Relaxed structures: Al3B2P3Sb2

In Al3B2P3Sb2 at 4 GPa, every P atom was replaced by N or As. Each began in the structure of Al3B2P3Sb2, and the atoms and the lattice relaxed at 4 GPa within its symmetry.

Al3B2N3Sb2 (R3m), at 4 GPa, relaxed in PBE (VASP):
{"group": "R3m", "cell": {"a": 3.083, "c": 49.152}, "sites": [["Al", "3a", 0, 0, 0.2132], ["Al", "3a", 0, 0, 0.38], ["Al", "3a", 0, 0, 0.8292], ["B", "3a", 0, 0, 0.0018], ["B", "3a", 0, 0, 0.5946], ["N", "3a", 0, 0, 0.0318], ["N", "3a", 0, 0, 0.2533], ["N", "3a", 0, 0, 0.8692], ["Sb", "3a", 0, 0, 0.4343], ["Sb", "3a", 0, 0, 0.6426]]}

Al3B2As3Sb2 (R3m), at 4 GPa, relaxed in PBE (VASP):
{"group": "R3m", "cell": {"a": 3.852, "c": 48.383}, "sites": [["Al", "3a", 0, 0, 0.2063], ["Al", "3a", 0, 0, 0.3922], ["Al", "3a", 0, 0, 0.8046], ["As", "3a", 0, 0, 0.0404], ["As", "3a", 0, 0, 0.2568], ["As", "3a", 0, 0, 0.8545], ["B", "3a", 0, 0, 0.6025], ["B", "3a", 0, 0, 0.9972], ["Sb", "3a", 0, 0, 0.4462], ["Sb", "3a", 0, 0, 0.6492]]}
